Relaxed structures: Mg6SiGe2

In Mg6SiGe2, a fraction x of the Ge atoms was replaced by Sn. Every composition used one cell of 9 atoms with 2 of these sites, and the atoms and the lattice relaxed.

Mg6SiSn2 (Immm), relaxed in PBE (VASP):
{"group": "Immm", "cell": {"a": 4.724, "b": 6.654, "c": 14.09}, "sites": [["Mg", "4h", 0, 0.2644, 0.5], ["Mg", "8l", 0, 0.2424, 0.1592], ["Si", "2a", 0, 0, 0], ["Sn", "4i", 0, 0, 0.3336]]}
